Computed properties of Sn2Sb2Te2Se3 (Cm)

Sn2Sb2Te2Se3 was modelled from Sn2Sb2Se5 (Cm; itself made from Ge2Sb2Te5 by substitution) by replacing 40% of the Se by Te in an ordered pattern.

How was it computed?
The geometry is from r2SCAN (our DFT code, 500 eV cutoff) under symmetry constraints. Values from PBEsol (our DFT code) and the machine-learned potential MACE-MPA-0 follow a separate relaxation.

Computing times, on virtual CPUs of a shared AMD EPYC server
Method | k-points | One run
r2SCAN (our DFT code) | 6×6×4 | 3 min on 1 CPU
PBEsol (our DFT code) | 6×6×4 | 1.7 min on 1 CPU
LAK (VASP) | 6×6×4 | not given
HSE06 (VASP) | 3×3×2 | not given
MACE-MPA-0 | n/a | under 1 s on 1 CPU
One run is the wall time to compute the 9-atom cell from scratch, at fixed geometry with those k-points, plus any analysis of its bands, orbitals and charges, which differs between methods. Semilocal runs correct the energies, forces and stresses of HSE06 (VASP) for a coarse k-mesh, and a single run's time leaves them out.

A machine-learned potential finds that this structure, once disturbed, distorts and gains at least 12 meV per atom.

Where are the atoms?
The crystal is monoclinic (Cm). Its primitive cell in JSON:
{"lattice_angstrom": [[6.6948, -3.0206, 0.0187], [6.6948, 3.0206, 0.0187], [-6.668, 0.0, 6.8232]], "species": ["Se", "Se", "Se", "Te", "Te", "Sn", "Sn", "Sb", "Sb"], "fractional": [[0.3894, 0.3894, 0.5826], [0.1814, 0.1814, 0.7672], [0.6049, 0.6049, 0.3976], [0.9856, 0.9856, 0.9793], [0.7982, 0.7982, 0.1807], [0.5074, 0.5074, 0.0344], [0.3012, 0.3012, 0.2186], [0.1176, 0.1176, 0.4373], [0.9144, 0.9144, 0.6023]]}

What does the calculation predict?
Property | Method and value
Formation energy (eV/atom) | r2SCAN gives −0.221, PBEsol gives −0.229, MACE-MPA-0 gives −0.246
Volume per atom (Å³) | r2SCAN gives 30.75, PBEsol gives 29.07, MACE-MPA-0 gives 31.69
Bulk modulus (GPa) | PBEsol gives 38
Shear modulus (GPa) | PBEsol gives 20

It has no band gap in r2SCAN.

What is known of its stability?
At 0 K, r2SCAN finds it unstable, with imaginary vibration at the zone centre (down to 59i cm⁻¹), though PBEsol finds no imaginary vibration at the zone centre.